Relaxed structures: CdSnO3

Biaxial strain was applied to CdSnO3 in the (11-20) plane. Positive strain is tensile. The atoms and the rest of the lattice relaxed, so that the only stress is the imposed one.

CdSnO3 (R32), -1.6% biaxial strain in the (11-20) plane, relaxed in PBEsol (VASP):
{"group": "C2", "cell": {"a": 9.512, "b": 5.674, "c": 5.694, "beta": 123.84}, "sites": [["Cd", "4c", 0.1108, 0.497, 0.8415], ["O", "2a", 0, 0.7329, 0], ["O", "2b", 0, 0.832, 0.5], ["O", "4c", 0.1376, 0.136, 0.0005], ["O", "4c", 0.1641, 0.3335, 0.4973], ["Sn", "4c", 0.105, 0.001, 0.3148]]}

CdSnO3 (R32), -0.8% biaxial strain in the (11-20) plane, relaxed in PBEsol (VASP):
{"group": "C2", "cell": {"a": 9.589, "b": 5.628, "c": 5.74, "beta": 123.84}, "sites": [["Cd", "4c", 0.1117, 0.4985, 0.8397], ["O", "2a", 0, 0.7306, 0], ["O", "2b", 0, 0.8321, 0.5], ["O", "4c", 0.1368, 0.1359, 0.0003], ["O", "4c", 0.1651, 0.3337, 0.4986], ["Sn", "4c", 0.1045, 0.0005, 0.3134]]}

CdSnO3 (R32), +0.8% biaxial strain in the (11-20) plane, relaxed in PBEsol (VASP):
{"group": "C2", "cell": {"a": 9.744, "b": 5.534, "c": 5.832, "beta": 123.84}, "sites": [["Cd", "4c", 0.1137, 0.5016, 0.8365], ["O", "2a", 0, 0.7258, 0], ["O", "2b", 0, 0.8323, 0.5], ["O", "4c", 0.135, 0.1359, 0.9996], ["O", "4c", 0.1672, 0.334, 0.5014], ["Sn", "4c", 0.1036, 0.9995, 0.3107]]}

CdSnO3 (R32), +1.6% biaxial strain in the (11-20) plane, relaxed in PBEsol (VASP):
{"group": "C2", "cell": {"a": 9.821, "b": 5.487, "c": 5.879, "beta": 123.84}, "sites": [["Cd", "4c", 0.1149, 0.5032, 0.8352], ["O", "2a", 0, 0.7233, 0], ["O", "2b", 0, 0.8323, 0.5], ["O", "4c", 0.1341, 0.136, 0.9992], ["O", "4c", 0.1684, 0.3339, 0.5032], ["Sn", "4c", 0.1032, 0.9991, 0.3093]]}

CdSnO3 (R32), +1.6% biaxial strain in the (11-20) plane, other dimensions held, relaxed in PBEsol (VASP):
{"group": "C2", "cell": {"a": 9.821, "b": 5.581, "c": 5.879, "beta": 123.84}, "sites": [["Cd", "4c", 0.1138, 0.5017, 0.837], ["O", "2a", 0, 0.7267, 0], ["O", "2b", 0, 0.8337, 0.5], ["O", "4c", 0.1347, 0.1357, 0.9995], ["O", "4c", 0.1682, 0.3328, 0.5016], ["Sn", "4c", 0.1033, 0.9996, 0.3099]]}
